Relaxed structures: Ge2TeSe

Biaxial strain was applied to Ge2TeSe in the (001) plane. Positive strain is tensile. Indices refer to the conventional cell of the ordered crystal (Pmc21). The atoms and the rest of the lattice relaxed, so that the only stress is the imposed one.

Ge2TeSe (Pmc21), relaxed in rVV10:
{"group": "Pmc2_1", "cell": {"a": 4.134, "b": 4.546, "c": 11.81}, "sites": [["Ge", "2a", 0, 0.1019, 0.6289], ["Ge", "2b", 0.5, 0.3428, 0.3619], ["Se", "2b", 0.5, 0.272, 0.1447], ["Te", "2a", 0, 0.2352, 0.8645]]}

Ge2TeSe (Pmc21), -1.2% biaxial strain in the (001) plane, relaxed in rVV10:
{"group": "Pmc2_1", "cell": {"a": 4.084, "b": 4.491, "c": 11.935}, "sites": [["Ge", "2a", 0, 0.089, 0.6308], ["Ge", "2b", 0.5, 0.3552, 0.3594], ["Se", "2b", 0.5, 0.2926, 0.1437], ["Te", "2a", 0, 0.2149, 0.8661]]}

Ge2TeSe (Pmc21), +1.2% biaxial strain in the (001) plane, relaxed in rVV10:
{"group": "Pmc2_1", "cell": {"a": 4.184, "b": 4.6, "c": 11.707}, "sites": [["Ge", "2a", 0, 0.1069, 0.6274], ["Ge", "2b", 0.5, 0.3378, 0.3638], ["Se", "2b", 0.5, 0.2594, 0.1454], ["Te", "2a", 0, 0.2476, 0.8633]]}

Ge2TeSe (Pmc21), +2.4% biaxial strain in the (001) plane, relaxed in rVV10:
{"group": "Pmc2_1", "cell": {"a": 4.233, "b": 4.655, "c": 11.612}, "sites": [["Ge", "2a", 0, 0.1134, 0.6261], ["Ge", "2b", 0.5, 0.3311, 0.3655], ["Se", "2b", 0.5, 0.2452, 0.1461], ["Te", "2a", 0, 0.2615, 0.8623]]}

Ge2TeSe (Pmc21), +2.4% biaxial strain in the (001) plane, other dimensions held, relaxed in rVV10:
{"group": "Pmc2_1", "cell": {"a": 4.233, "b": 4.655, "c": 11.812}, "sites": [["Ge", "2a", 0, 0.1051, 0.6294], ["Ge", "2b", 0.5, 0.3403, 0.3621], ["Se", "2b", 0.5, 0.2553, 0.146], ["Te", "2a", 0, 0.2505, 0.8625]]}
